Relaxed structures: SrN6

In SrN6, a fraction x of the Sr atoms was replaced by Ca. Every composition used one cell of 14 atoms with 2 of these sites, and the atoms and the lattice relaxed.

SrN6 (Fddd), relaxed in SG4 (VASP):
{"group": "Fddd", "origin": 2, "cell": {"a": 6.123, "b": 11.521, "c": 11.835}, "sites": [["N", "16g", 0.125, 0.125, 0.2504], ["N", "32h", 0.024, 0.3103, 0.4993], ["Sr", "8b", 0.125, 0.125, 0.625]]}

SrN6 (Fddd), relaxed in rev-vdW-DF2 (CP2K):
{"group": "Fddd", "origin": 2, "cell": {"a": 6.118, "b": 11.687, "c": 11.8}, "sites": [["N", "16g", 0.125, 0.125, 0.2509], ["N", "32h", 0.0228, 0.308, 0.4993], ["Sr", "8b", 0.125, 0.125, 0.625]]}

SrCaN12 (F222), relaxed in PBEsol (our DFT code):
{"group": "F222", "cell": {"a": 5.976, "b": 11.255, "c": 11.488}, "sites": [["Ca", "4d", 0.25, 0.25, 0.75], ["N", "8g", 0, 0, 0.1299], ["N", "8h", 0.25, 0.25, 0.1283], ["N", "16k", 0.094, 0.1864, 0.3702], ["N", "16k", 0.1462, 0.07, 0.8715], ["Sr", "4b", 0, 0, 0.5]]}

SrCaN12 (F222), relaxed in r2SCAN (our DFT code):
{"group": "F222", "cell": {"a": 5.988, "b": 11.326, "c": 11.579}, "sites": [["Ca", "4d", 0.25, 0.25, 0.75], ["N", "8g", 0, 0, 0.1296], ["N", "8h", 0.25, 0.25, 0.1287], ["N", "16k", 0.0966, 0.186, 0.3696], ["N", "16k", 0.1436, 0.0703, 0.8719], ["Sr", "4b", 0, 0, 0.5]]}

SrCaN12 (F222), relaxed in SG4 (VASP):
{"group": "F222", "cell": {"a": 6.004, "b": 11.281, "c": 11.583}, "sites": [["Ca", "4d", 0.25, 0.25, 0.75], ["N", "8g", 0, 0, 0.1302], ["N", "8h", 0.25, 0.25, 0.1283], ["N", "16k", 0.0935, 0.1872, 0.3703], ["N", "16k", 0.1469, 0.0692, 0.8711], ["Sr", "4b", 0, 0, 0.5]]}

SrCaN12 (F222), relaxed in rev-vdW-DF2 (CP2K):
{"group": "F222", "cell": {"a": 6.01, "b": 11.414, "c": 11.564}, "sites": [["Ca", "4d", 0.25, 0.25, 0.75], ["N", "8g", 0, 0, 0.1306], ["N", "8h", 0.25, 0.25, 0.1274], ["N", "16k", 0.0924, 0.1862, 0.3705], ["N", "16k", 0.147, 0.0706, 0.8714], ["Sr", "4b", 0, 0, 0.5]]}

CaN6 (Fddd), relaxed in SG4 (VASP):
{"group": "Fddd", "origin": 2, "cell": {"a": 5.924, "b": 11.019, "c": 11.261}, "sites": [["Ca", "8b", 0.125, 0.125, 0.625], ["N", "16g", 0.125, 0.125, 0.251], ["N", "32h", 0.0286, 0.3073, 0.4993]]}
